Relaxed structures: MgPb3S2SeTe

A uniaxial stress strained MgPb3S2SeTe along [110]. Positive strain is tensile. Indices refer to the conventional cell of the ordered crystal (I4mm). The atoms and the rest of the lattice relaxed, so that the only stress is the imposed one.

MgPb3S2SeTe (I4mm), unstable to distortion according to a learned potential, relaxed in r2SCAN (VASP):
{"group": "I4mm", "cell": {"a": 6.005, "c": 25.082}, "sites": [["Mg", "2a", 0, 0, 0.3556], ["Mg", "2a", 0, 0, 0.6282], ["Pb", "2a", 0, 0, 0.1247], ["Pb", "2a", 0, 0, 0.8477], ["Pb", "4b", 0, 0.5, 0.0102], ["Pb", "4b", 0, 0.5, 0.2392], ["S", "2a", 0, 0, 0.2573], ["S", "2a", 0, 0, 0.7288], ["S", "4b", 0, 0.5, 0.13], ["Se", "2a", 0, 0, 0.0109], ["Se", "2a", 0, 0, 0.5253], ["Te", "4b", 0, 0.5, 0.3814]]}

MgPb3S2SeTe (I4mm), unstable to distortion according to a learned potential, relaxed in PBEsol (VASP):
{"group": "I4mm", "cell": {"a": 5.951, "c": 24.564}, "sites": [["Mg", "2a", 0, 0, 0.357], ["Mg", "2a", 0, 0, 0.6278], ["Pb", "2a", 0, 0, 0.1241], ["Pb", "2a", 0, 0, 0.8497], ["Pb", "4b", 0, 0.5, 0.0106], ["Pb", "4b", 0, 0.5, 0.2413], ["S", "2a", 0, 0, 0.2562], ["S", "2a", 0, 0, 0.7308], ["S", "4b", 0, 0.5, 0.1294], ["Se", "2a", 0, 0, 0.0071], ["Se", "2a", 0, 0, 0.5224], ["Te", "4b", 0, 0.5, 0.3812]]}

MgPb3S2SeTe (I4mm), unstable to distortion according to a learned potential, relaxed in TPSS (VASP):
{"group": "I4mm", "cell": {"a": 6.011, "c": 24.992}, "sites": [["Mg", "2a", 0, 0, 0.3562], ["Mg", "2a", 0, 0, 0.6277], ["Pb", "2a", 0, 0, 0.1249], ["Pb", "2a", 0, 0, 0.8477], ["Pb", "4b", 0, 0.5, 0.011], ["Pb", "4b", 0, 0.5, 0.2406], ["S", "2a", 0, 0, 0.2569], ["S", "2a", 0, 0, 0.7292], ["S", "4b", 0, 0.5, 0.1294], ["Se", "2a", 0, 0, 0.0092], ["Se", "2a", 0, 0, 0.5239], ["Te", "4b", 0, 0.5, 0.381]]}

MgPb3S2SeTe (I4mm), -0.8% uniaxial strain along [110], relaxed in r2SCAN (VASP):
{"group": "Fmm2", "cell": {"a": 8.425, "b": 8.518, "c": 25.14}, "sites": [["Mg", "4a", 0, 0, 0.3719], ["Mg", "4a", 0, 0, 0.6445], ["Pb", "4a", 0, 0, 0.1529], ["Pb", "4a", 0, 0, 0.8751], ["Pb", "8b", 0.25, 0.25, 0.261], ["Pb", "8b", 0.25, 0.25, 0.4899], ["S", "4a", 0, 0, 0.2716], ["S", "4a", 0, 0, 0.7425], ["S", "8b", 0.25, 0.25, 0.3699], ["Se", "4a", 0, 0, 0.4745], ["Se", "4a", 0, 0, 0.9886], ["Te", "8b", 0.25, 0.25, 0.1184]]}

MgPb3S2SeTe (I4mm), -0.8% uniaxial strain along [110], relaxed in PBEsol (VASP):
{"group": "Fmm2", "cell": {"a": 8.349, "b": 8.445, "c": 24.617}, "sites": [["Mg", "4a", 0, 0, 0.3724], ["Mg", "4a", 0, 0, 0.643], ["Pb", "4a", 0, 0, 0.151], ["Pb", "4a", 0, 0, 0.8757], ["Pb", "8b", 0.25, 0.25, 0.2589], ["Pb", "8b", 0.25, 0.25, 0.4895], ["S", "4a", 0, 0, 0.2696], ["S", "4a", 0, 0, 0.7436], ["S", "8b", 0.25, 0.25, 0.3706], ["Se", "4a", 0, 0, 0.4774], ["Se", "4a", 0, 0, 0.9922], ["Te", "8b", 0.25, 0.25, 0.1186]]}

MgPb3S2SeTe (I4mm), +0.8% uniaxial strain along [110], relaxed in r2SCAN (VASP):
{"group": "Fmm2", "cell": {"a": 8.467, "b": 8.56, "c": 25.023}, "sites": [["Mg", "4a", 0, 0, 0.3556], ["Mg", "4a", 0, 0, 0.6283], ["Pb", "4a", 0, 0, 0.1245], ["Pb", "4a", 0, 0, 0.8484], ["Pb", "8b", 0.25, 0.25, 0.0103], ["Pb", "8b", 0.25, 0.25, 0.2394], ["S", "4a", 0, 0, 0.2572], ["S", "4a", 0, 0, 0.7292], ["S", "8b", 0.25, 0.25, 0.1299], ["Se", "4a", 0, 0, 0.0103], ["Se", "4a", 0, 0, 0.5252], ["Te", "8b", 0.25, 0.25, 0.3811]]}

MgPb3S2SeTe (I4mm), +0.8% uniaxial strain along [110], relaxed in PBEsol (VASP):
{"group": "Fmm2", "cell": {"a": 8.388, "b": 8.483, "c": 24.51}, "sites": [["Mg", "4a", 0, 0, 0.3571], ["Mg", "4a", 0, 0, 0.6279], ["Pb", "4a", 0, 0, 0.1239], ["Pb", "4a", 0, 0, 0.8506], ["Pb", "8b", 0.25, 0.25, 0.0106], ["Pb", "8b", 0.25, 0.25, 0.2414], ["S", "4a", 0, 0, 0.2561], ["S", "4a", 0, 0, 0.7313], ["S", "8b", 0.25, 0.25, 0.1293], ["Se", "4a", 0, 0, 0.0064], ["Se", "4a", 0, 0, 0.5223], ["Te", "8b", 0.25, 0.25, 0.3809]]}

MgPb3S2SeTe (I4mm), +1.6% uniaxial strain along [110], relaxed in r2SCAN (VASP):
{"group": "Fmm2", "cell": {"a": 8.443, "b": 8.628, "c": 24.961}, "sites": [["Mg", "4a", 0, 0, 0.3556], ["Mg", "4a", 0, 0, 0.6283], ["Pb", "4a", 0, 0, 0.1243], ["Pb", "4a", 0, 0, 0.8491], ["Pb", "8b", 0.25, 0.25, 0.0104], ["Pb", "8b", 0.25, 0.25, 0.2396], ["S", "4a", 0, 0, 0.257], ["S", "4a", 0, 0, 0.7295], ["S", "8b", 0.25, 0.25, 0.1298], ["Se", "4a", 0, 0, 0.0097], ["Se", "4a", 0, 0, 0.525], ["Te", "8b", 0.25, 0.25, 0.3809]]}

MgPb3S2SeTe (I4mm), +1.6% uniaxial strain along [110], relaxed in PBEsol (VASP):
{"group": "Fmm2", "cell": {"a": 8.36, "b": 8.551, "c": 24.453}, "sites": [["Mg", "4a", 0, 0, 0.3571], ["Mg", "4a", 0, 0, 0.6281], ["Pb", "4a", 0, 0, 0.1237], ["Pb", "4a", 0, 0, 0.8515], ["Pb", "8b", 0.25, 0.25, 0.0106], ["Pb", "8b", 0.25, 0.25, 0.2416], ["S", "4a", 0, 0, 0.2559], ["S", "4a", 0, 0, 0.7317], ["S", "8b", 0.25, 0.25, 0.1292], ["Se", "4a", 0, 0, 0.0057], ["Se", "4a", 0, 0, 0.5222], ["Te", "8b", 0.25, 0.25, 0.3807]]}

MgPb3S2SeTe (I4mm), +1.6% uniaxial strain along [110], relaxed in TPSS (VASP):
{"group": "Fmm2", "cell": {"a": 8.444, "b": 8.637, "c": 24.885}, "sites": [["Mg", "4a", 0, 0, 0.3563], ["Mg", "4a", 0, 0, 0.628], ["Pb", "4a", 0, 0, 0.1244], ["Pb", "4a", 0, 0, 0.8491], ["Pb", "8b", 0.25, 0.25, 0.0111], ["Pb", "8b", 0.25, 0.25, 0.241], ["S", "4a", 0, 0, 0.2566], ["S", "4a", 0, 0, 0.73], ["S", "8b", 0.25, 0.25, 0.1294], ["Se", "4a", 0, 0, 0.008], ["Se", "4a", 0, 0, 0.5237], ["Te", "8b", 0.25, 0.25, 0.3806]]}

MgPb3S2SeTe (I4mm), +1.6% uniaxial strain along [110], other dimensions held, relaxed in r2SCAN (VASP):
{"group": "Fmm2", "cell": {"a": 8.493, "b": 8.628, "c": 25.08}, "sites": [["Mg", "4a", 0, 0, 0.355], ["Mg", "4a", 0, 0, 0.6285], ["Pb", "4a", 0, 0, 0.1245], ["Pb", "4a", 0, 0, 0.8487], ["Pb", "8b", 0.25, 0.25, 0.0105], ["Pb", "8b", 0.25, 0.25, 0.2392], ["S", "4a", 0, 0, 0.2568], ["S", "4a", 0, 0, 0.7294], ["S", "8b", 0.25, 0.25, 0.1299], ["Se", "4a", 0, 0, 0.0106], ["Se", "4a", 0, 0, 0.5256], ["Te", "8b", 0.25, 0.25, 0.3808]]}

MgPb3S2SeTe (I4mm), +1.6% uniaxial strain along [110], other dimensions held, relaxed in PBEsol (VASP):
{"group": "Fmm2", "cell": {"a": 8.416, "b": 8.551, "c": 24.566}, "sites": [["Mg", "4a", 0, 0, 0.3564], ["Mg", "4a", 0, 0, 0.6283], ["Pb", "4a", 0, 0, 0.1238], ["Pb", "4a", 0, 0, 0.8511], ["Pb", "8b", 0.25, 0.25, 0.0107], ["Pb", "8b", 0.25, 0.25, 0.2413], ["S", "4a", 0, 0, 0.2557], ["S", "4a", 0, 0, 0.7317], ["S", "8b", 0.25, 0.25, 0.1293], ["Se", "4a", 0, 0, 0.0067], ["Se", "4a", 0, 0, 0.5229], ["Te", "8b", 0.25, 0.25, 0.3805]]}
